Relaxed structures: Ag2CuSn

In Ag2CuSn at 2.5 GPa, every Sn atom was replaced by Al, In, Sb or Bi. Each began in the structure of Ag2CuSn, and the atoms and the lattice relaxed at 2.5 GPa within its symmetry.

Ag2CuAl (P3m1), at 2.5 GPa, relaxed in r2SCAN (VASP):
{"group": "P3m1", "cell": {"a": 2.821, "c": 8.731}, "sites": [["Ag", "1a", 0, 0, 0.2374], ["Ag", "1b", "1/3", "2/3", 0.5155], ["Al", "1b", "1/3", "2/3", 0.9833], ["Cu", "1a", 0, 0, 0.7638]]}

Ag2CuAl (P3m1), at 2.5 GPa, relaxed in PBEsol (VASP):
{"group": "P3m1", "cell": {"a": 2.805, "c": 8.651}, "sites": [["Ag", "1a", 0, 0, 0.2385], ["Ag", "1b", "1/3", "2/3", 0.5147], ["Al", "1b", "1/3", "2/3", 0.9843], ["Cu", "1a", 0, 0, 0.7625]]}

Ag2CuIn (P3m1), at 2.5 GPa, relaxed in r2SCAN (VASP):
{"group": "P3m1", "cell": {"a": 2.951, "c": 8.995}, "sites": [["Ag", "1a", 0, 0, 0.2561], ["Ag", "1b", "1/3", "2/3", 0.5154], ["Cu", "1a", 0, 0, 0.7447], ["In", "1b", "1/3", "2/3", 0.9839]]}

Ag2CuIn (P3m1), at 2.5 GPa, relaxed in PBEsol (VASP):
{"group": "P3m1", "cell": {"a": 2.921, "c": 8.908}, "sites": [["Ag", "1a", 0, 0, 0.256], ["Ag", "1b", "1/3", "2/3", 0.5144], ["Cu", "1a", 0, 0, 0.7444], ["In", "1b", "1/3", "2/3", 0.9851]]}

Ag2CuSb (P3m1), at 2.5 GPa, relaxed in r2SCAN (VASP):
{"group": "P3m1", "cell": {"a": 3.071, "c": 8.878}, "sites": [["Ag", "1a", 0, 0, 0.2689], ["Ag", "1b", "1/3", "2/3", 0.5185], ["Cu", "1a", 0, 0, 0.7393], ["Sb", "1b", "1/3", "2/3", 0.9733]]}

Ag2CuSb (P3m1), at 2.5 GPa, relaxed in PBEsol (VASP):
{"group": "P3m1", "cell": {"a": 3.034, "c": 8.782}, "sites": [["Ag", "1a", 0, 0, 0.2663], ["Ag", "1b", "1/3", "2/3", 0.5167], ["Cu", "1a", 0, 0, 0.7393], ["Sb", "1b", "1/3", "2/3", 0.9776]]}

Ag2CuBi (P3m1), at 2.5 GPa, relaxed in r2SCAN (VASP):
{"group": "P3m1", "cell": {"a": 3.197, "c": 8.766}, "sites": [["Ag", "1a", 0, 0, 0.2756], ["Ag", "1b", "1/3", "2/3", 0.5185], ["Bi", "1b", "1/3", "2/3", 0.9756], ["Cu", "1a", 0, 0, 0.7302]]}

Ag2CuBi (P3m1), at 2.5 GPa, relaxed in PBEsol (VASP):
{"group": "P3m1", "cell": {"a": 3.146, "c": 8.72}, "sites": [["Ag", "1a", 0, 0, 0.2734], ["Ag", "1b", "1/3", "2/3", 0.5167], ["Bi", "1b", "1/3", "2/3", 0.9794], ["Cu", "1a", 0, 0, 0.7305]]}
